Relaxed structures: Co6CuAu11In12

A second Cu atom was put on Au sites at different distances from the first, in Cu-doped CoAu2In2. All runs used one cell of 30 atoms, in which the atoms and the lattice relaxed.

Co6CuAu11In12 (P31m), spin-polarized, relaxed in PBEsol:
{"group": "P31m", "cell": {"a": 7.633, "c": 10.92}, "sites": [["Au", "1a", 0, 0, 0.9178], ["Au", "2b", "1/3", "2/3", 0.4146], ["Au", "2b", "1/3", "2/3", 0.9158], ["Au", "3c", 0, 0.3261, 0.523], ["Au", "3c", 0, 0.3346, 0.0328], ["Co", "3c", 0, 0.6646, 0.5691], ["Co", "3c", 0, 0.6688, 0.0711], ["Cu", "1a", 0, 0, 0.424], ["In", "1a", 0, 0, 0.1718], ["In", "1a", 0, 0, 0.6619], ["In", "2b", "1/3", "2/3", 0.1665], ["In", "2b", "1/3", "2/3", 0.6637], ["In", "3c", 0, 0.6676, 0.8168], ["In", "3c", 0, 0.6778, 0.3216]]}

Co3CuAu5In6 (Cm), close pair, spin-polarized, relaxed in PBEsol:
{"group": "Cm", "cell": {"a": 7.589, "b": 13.124, "c": 10.93, "beta": 90.06}, "sites": [["Au", "2a", 0.0011, 0, 0.9701], ["Au", "2a", 0.165, 0.5, 0.0827], ["Au", "4b", 0.0036, 0.3366, 0.4819], ["Au", "4b", 0.1559, 0.1561, 0.5822], ["Au", "4b", 0.1685, 0.1674, 0.0839], ["Au", "4b", 0.4997, 0.1673, 0.9663], ["Co", "2a", 0.3241, 0, 0.4322], ["Co", "2a", 0.3356, 0, 0.9286], ["Co", "4b", 0.332, 0.3339, 0.9272], ["Co", "4b", 0.3386, 0.3373, 0.4323], ["Cu", "2a", 0.1814, 0.5, 0.5738], ["Cu", "2a", 0.4933, 0.5, 0.4745], ["In", "2a", 0.1698, 0.5, 0.3397], ["In", "2a", 0.1719, 0.5, 0.8276], ["In", "2a", 0.3343, 0, 0.1858], ["In", "2a", 0.354, 0, 0.6784], ["In", "4b", 0.1643, 0.1649, 0.8316], ["In", "4b", 0.1673, 0.1675, 0.3368], ["In", "4b", 0.3202, 0.3337, 0.6765], ["In", "4b", 0.3346, 0.3345, 0.1845]]}

Co3CuAu5In6 (P31m), middle pair, spin-polarized, relaxed in PBEsol:
{"group": "P31m", "cell": {"a": 7.604, "c": 10.849}, "sites": [["Au", "1a", 0, 0, 0.4147], ["Au", "1a", 0, 0, 0.9161], ["Au", "2b", "1/3", "2/3", 0.9179], ["Au", "3c", 0, 0.3323, 0.0333], ["Au", "3c", 0, 0.3419, 0.5131], ["Co", "3c", 0, 0.6646, 0.0734], ["Co", "3c", 0, 0.6697, 0.5692], ["Cu", "2b", "1/3", "2/3", 0.4221], ["In", "1a", 0, 0, 0.1678], ["In", "1a", 0, 0, 0.6631], ["In", "2b", "1/3", "2/3", 0.1739], ["In", "2b", "1/3", "2/3", 0.6597], ["In", "3c", 0, 0.6557, 0.3249], ["In", "3c", 0, 0.6655, 0.8164]]}

Co3CuAu5In6 (Cm), far pair, spin-polarized, relaxed in PBEsol:
{"group": "Cm", "cell": {"a": 7.58, "b": 13.148, "c": 10.914, "beta": 90.1}, "sites": [["Au", "2a", 0.0075, 0, 0.5201], ["Au", "2a", 0.3164, 0, 0.9208], ["Au", "4b", 0.0005, 0.3325, 0.0288], ["Au", "4b", 0.3322, 0.3329, 0.4148], ["Au", "4b", 0.343, 0.3431, 0.9189], ["Au", "4b", 0.4959, 0.1631, 0.5233], ["Co", "2a", 0.1675, 0.5, 0.5697], ["Co", "2a", 0.1724, 0.5, 0.0694], ["Co", "4b", 0.1633, 0.1615, 0.0701], ["Co", "4b", 0.1657, 0.1684, 0.5705], ["Cu", "2a", 0.3349, 0, 0.4243], ["Cu", "2a", 0.4994, 0.5, 0.0315], ["In", "2a", 0.1549, 0.5, 0.8174], ["In", "2a", 0.1552, 0.5, 0.32], ["In", "2a", 0.3285, 0, 0.6633], ["In", "2a", 0.3313, 0, 0.1707], ["In", "4b", 0.172, 0.1609, 0.3205], ["In", "4b", 0.1734, 0.172, 0.8185], ["In", "4b", 0.3342, 0.3345, 0.1659], ["In", "4b", 0.3356, 0.3357, 0.6652]]}
